Relaxed structures: GeSiO4

Biaxial strain was applied to GeSiO4 in the (001) plane. Positive strain is tensile. Indices refer to the conventional cell of the ordered crystal (C2). The atoms and the rest of the lattice relaxed, so that the only stress is the imposed one.

GeSiO4 (C2), -1.2% biaxial strain in the (001) plane, relaxed in PBE:
{"group": "C2", "cell": {"a": 4.984, "b": 8.878, "c": 8.566, "beta": 91.38}, "sites": [["Ge", "4c", 0.0944, 0.3354, 0.1934], ["O", "2a", 0, 0.3721, 0], ["O", "2b", 0, 0.6551, 0.5], ["O", "4c", 0.1609, 0.6931, 0.7983], ["O", "4c", 0.1799, 0.2941, 0.6893], ["O", "4c", 0.2347, 0.5027, 0.2692], ["Si", "4c", 0.0952, 0.661, 0.321]]}

GeSiO4 (C2), -2.4% biaxial strain in the (001) plane, relaxed in PBE:
{"group": "C2", "cell": {"a": 4.923, "b": 8.77, "c": 8.594, "beta": 91.38}, "sites": [["Ge", "4c", 0.096, 0.3357, 0.1926], ["O", "2a", 0, 0.3731, 0], ["O", "2b", 0, 0.6531, 0.5], ["O", "4c", 0.1616, 0.6892, 0.7984], ["O", "4c", 0.181, 0.2983, 0.6884], ["O", "4c", 0.245, 0.5029, 0.2689], ["Si", "4c", 0.0972, 0.6608, 0.3218]]}

GeSiO4 (C2), -3.6% biaxial strain in the (001) plane, relaxed in PBE:
{"group": "C2", "cell": {"a": 4.863, "b": 8.662, "c": 8.623, "beta": 91.37}, "sites": [["Ge", "4c", 0.0976, 0.3361, 0.1918], ["O", "2a", 0, 0.374, 0], ["O", "2b", 0, 0.6513, 0.5], ["O", "4c", 0.1618, 0.6854, 0.7986], ["O", "4c", 0.1816, 0.3023, 0.6874], ["O", "4c", 0.2449, 0.003, 0.7312], ["Si", "4c", 0.0993, 0.6605, 0.3227]]}

GeSiO4 (C2), -3.6% biaxial strain in the (001) plane, other dimensions held, relaxed in PBE:
{"group": "C2", "cell": {"a": 4.863, "b": 8.662, "c": 8.541, "beta": 91.33}, "sites": [["Ge", "4c", 0.1041, 0.3359, 0.1921], ["O", "2a", 0, 0.3747, 0], ["O", "2b", 0, 0.6507, 0.5], ["O", "4c", 0.1524, 0.6866, 0.8017], ["O", "4c", 0.1728, 0.3013, 0.6843], ["O", "4c", 0.2378, 0.003, 0.7312], ["Si", "4c", 0.1057, 0.6605, 0.3225]]}
